Relaxed structures: ZrNbRu2Si2

Hydrostatic pressure was applied to ZrNbRu2Si2. The atoms and the lattice relaxed at each pressure.

ZrNbRu2Si2 (Pm), at 2 GPa, relaxed in r2SCAN (VASP):
{"group": "Pm", "cell": {"a": 6.535, "b": 3.741, "c": 11.154, "beta": 90.4}, "sites": [["Nb", "1b", 0.4263, 0.5, 0.0016], ["Nb", "1b", 0.7867, 0.5, 0.207], ["Nb", "1b", 0.9195, 0.5, 0.4969], ["Ru", "1a", 0.1229, 0, 0.8778], ["Ru", "1a", 0.1239, 0, 0.1241], ["Ru", "1a", 0.252, 0, 0.4976], ["Ru", "1a", 0.6208, 0, 0.6225], ["Ru", "1a", 0.6226, 0, 0.3759], ["Ru", "1a", 0.757, 0, 0.0032], ["Si", "1a", 0.4974, 0, 0.8383], ["Si", "1a", 0.5021, 0, 0.1651], ["Si", "1a", 0.9896, 0, 0.3319], ["Si", "1a", 0.9942, 0, 0.6613], ["Si", "1b", 0.0121, 0.5, 0.0045], ["Si", "1b", 0.5105, 0.5, 0.5002], ["Zr", "1b", 0.2866, 0.5, 0.7093], ["Zr", "1b", 0.2872, 0.5, 0.2906], ["Zr", "1b", 0.7889, 0.5, 0.7921]]}

ZrNbRu2Si2 (Pm), at 2 GPa, relaxed in PBEsol (VASP):
{"group": "Pm", "cell": {"a": 6.516, "b": 3.705, "c": 11.111, "beta": 90.4}, "sites": [["Nb", "1b", 0.4248, 0.5, 0.0016], ["Nb", "1b", 0.7875, 0.5, 0.2059], ["Nb", "1b", 0.9175, 0.5, 0.4968], ["Ru", "1a", 0.1224, 0, 0.8778], ["Ru", "1a", 0.1236, 0, 0.1241], ["Ru", "1a", 0.2535, 0, 0.4977], ["Ru", "1a", 0.6205, 0, 0.6227], ["Ru", "1a", 0.6221, 0, 0.3761], ["Ru", "1a", 0.7578, 0, 0.003], ["Si", "1a", 0.4971, 0, 0.8381], ["Si", "1a", 0.5017, 0, 0.1651], ["Si", "1a", 0.9896, 0, 0.3321], ["Si", "1a", 0.994, 0, 0.6614], ["Si", "1b", 0.0128, 0.5, 0.0045], ["Si", "1b", 0.5111, 0.5, 0.5002], ["Zr", "1b", 0.287, 0.5, 0.7082], ["Zr", "1b", 0.2878, 0.5, 0.2917], ["Zr", "1b", 0.7895, 0.5, 0.793]]}

ZrNbRu2Si2 (Pm), at 4 GPa, relaxed in r2SCAN (VASP):
{"group": "Pm", "cell": {"a": 6.518, "b": 3.729, "c": 11.125, "beta": 90.4}, "sites": [["Nb", "1b", 0.4261, 0.5, 0.0016], ["Nb", "1b", 0.7868, 0.5, 0.207], ["Nb", "1b", 0.9193, 0.5, 0.4969], ["Ru", "1a", 0.1229, 0, 0.8778], ["Ru", "1a", 0.124, 0, 0.1242], ["Ru", "1a", 0.2521, 0, 0.4976], ["Ru", "1a", 0.6209, 0, 0.6226], ["Ru", "1a", 0.6226, 0, 0.3759], ["Ru", "1a", 0.757, 0, 0.0032], ["Si", "1a", 0.4974, 0, 0.8382], ["Si", "1a", 0.5021, 0, 0.1651], ["Si", "1a", 0.9896, 0, 0.332], ["Si", "1a", 0.9942, 0, 0.6614], ["Si", "1b", 0.012, 0.5, 0.0044], ["Si", "1b", 0.5104, 0.5, 0.5002], ["Zr", "1b", 0.2866, 0.5, 0.7092], ["Zr", "1b", 0.2872, 0.5, 0.2906], ["Zr", "1b", 0.7889, 0.5, 0.7921]]}

ZrNbRu2Si2 (Pm), at 4 GPa, relaxed in PBEsol (VASP):
{"group": "Pm", "cell": {"a": 6.5, "b": 3.693, "c": 11.082, "beta": 90.4}, "sites": [["Nb", "1b", 0.4246, 0.5, 0.0016], ["Nb", "1b", 0.7876, 0.5, 0.2059], ["Nb", "1b", 0.9174, 0.5, 0.4969], ["Ru", "1a", 0.1225, 0, 0.8777], ["Ru", "1a", 0.1237, 0, 0.1242], ["Ru", "1a", 0.2535, 0, 0.4977], ["Ru", "1a", 0.6205, 0, 0.6228], ["Ru", "1a", 0.6221, 0, 0.3761], ["Ru", "1a", 0.7578, 0, 0.003], ["Si", "1a", 0.4971, 0, 0.838], ["Si", "1a", 0.5017, 0, 0.1651], ["Si", "1a", 0.9897, 0, 0.3321], ["Si", "1a", 0.9941, 0, 0.6614], ["Si", "1b", 0.0127, 0.5, 0.0045], ["Si", "1b", 0.511, 0.5, 0.5003], ["Zr", "1b", 0.287, 0.5, 0.7081], ["Zr", "1b", 0.2879, 0.5, 0.2917], ["Zr", "1b", 0.7895, 0.5, 0.793]]}

ZrNbRu2Si2 (Pm), at 6 GPa, relaxed in r2SCAN (VASP):
{"group": "Pm", "cell": {"a": 6.503, "b": 3.717, "c": 11.096, "beta": 90.4}, "sites": [["Nb", "1b", 0.4258, 0.5, 0.0015], ["Nb", "1b", 0.7868, 0.5, 0.207], ["Nb", "1b", 0.9191, 0.5, 0.497], ["Ru", "1a", 0.123, 0, 0.8777], ["Ru", "1a", 0.1241, 0, 0.1242], ["Ru", "1a", 0.2521, 0, 0.4976], ["Ru", "1a", 0.6209, 0, 0.6227], ["Ru", "1a", 0.6226, 0, 0.3758], ["Ru", "1a", 0.757, 0, 0.0031], ["Si", "1a", 0.4975, 0, 0.8382], ["Si", "1a", 0.5021, 0, 0.1651], ["Si", "1a", 0.9897, 0, 0.332], ["Si", "1a", 0.9943, 0, 0.6614], ["Si", "1b", 0.012, 0.5, 0.0044], ["Si", "1b", 0.5103, 0.5, 0.5003], ["Zr", "1b", 0.2866, 0.5, 0.7092], ["Zr", "1b", 0.2873, 0.5, 0.2906], ["Zr", "1b", 0.789, 0.5, 0.7922]]}

ZrNbRu2Si2 (Pm), at 6 GPa, relaxed in PBEsol (VASP):
{"group": "Pm", "cell": {"a": 6.485, "b": 3.681, "c": 11.055, "beta": 90.4}, "sites": [["Nb", "1b", 0.4243, 0.5, 0.0015], ["Nb", "1b", 0.7876, 0.5, 0.2059], ["Nb", "1b", 0.9172, 0.5, 0.4969], ["Ru", "1a", 0.1225, 0, 0.8776], ["Ru", "1a", 0.1238, 0, 0.1243], ["Ru", "1a", 0.2535, 0, 0.4977], ["Ru", "1a", 0.6206, 0, 0.6229], ["Ru", "1a", 0.6221, 0, 0.376], ["Ru", "1a", 0.7577, 0, 0.0029], ["Si", "1a", 0.4972, 0, 0.838], ["Si", "1a", 0.5017, 0, 0.1651], ["Si", "1a", 0.9897, 0, 0.3321], ["Si", "1a", 0.9941, 0, 0.6614], ["Si", "1b", 0.0126, 0.5, 0.0045], ["Si", "1b", 0.5109, 0.5, 0.5003], ["Zr", "1b", 0.2871, 0.5, 0.708], ["Zr", "1b", 0.2879, 0.5, 0.2918], ["Zr", "1b", 0.7895, 0.5, 0.793]]}

ZrNbRu2Si2 (Pm), at 8 GPa, relaxed in r2SCAN (VASP):
{"group": "Pm", "cell": {"a": 6.488, "b": 3.705, "c": 11.069, "beta": 90.4}, "sites": [["Nb", "1b", 0.4257, 0.5, 0.0015], ["Nb", "1b", 0.7869, 0.5, 0.207], ["Nb", "1b", 0.9189, 0.5, 0.497], ["Ru", "1a", 0.123, 0, 0.8776], ["Ru", "1a", 0.1242, 0, 0.1243], ["Ru", "1a", 0.2521, 0, 0.4976], ["Ru", "1a", 0.6209, 0, 0.6228], ["Ru", "1a", 0.6226, 0, 0.3758], ["Ru", "1a", 0.7571, 0, 0.003], ["Si", "1a", 0.4975, 0, 0.8381], ["Si", "1a", 0.502, 0, 0.165], ["Si", "1a", 0.9897, 0, 0.332], ["Si", "1a", 0.9943, 0, 0.6615], ["Si", "1b", 0.012, 0.5, 0.0044], ["Si", "1b", 0.5103, 0.5, 0.5003], ["Zr", "1b", 0.2867, 0.5, 0.7091], ["Zr", "1b", 0.2873, 0.5, 0.2907], ["Zr", "1b", 0.789, 0.5, 0.7922]]}

ZrNbRu2Si2 (Pm), at 8 GPa, relaxed in PBEsol (VASP):
{"group": "Pm", "cell": {"a": 6.47, "b": 3.669, "c": 11.029, "beta": 90.4}, "sites": [["Nb", "1b", 0.4242, 0.5, 0.0015], ["Nb", "1b", 0.7877, 0.5, 0.2059], ["Nb", "1b", 0.9171, 0.5, 0.4969], ["Ru", "1a", 0.1226, 0, 0.8775], ["Ru", "1a", 0.1239, 0, 0.1243], ["Ru", "1a", 0.2535, 0, 0.4978], ["Ru", "1a", 0.6207, 0, 0.623], ["Ru", "1a", 0.6221, 0, 0.376], ["Ru", "1a", 0.7577, 0, 0.0029], ["Si", "1a", 0.4972, 0, 0.8379], ["Si", "1a", 0.5016, 0, 0.1651], ["Si", "1a", 0.9898, 0, 0.3322], ["Si", "1a", 0.9942, 0, 0.6615], ["Si", "1b", 0.0125, 0.5, 0.0044], ["Si", "1b", 0.5108, 0.5, 0.5003], ["Zr", "1b", 0.2871, 0.5, 0.708], ["Zr", "1b", 0.288, 0.5, 0.2918], ["Zr", "1b", 0.7896, 0.5, 0.7931]]}
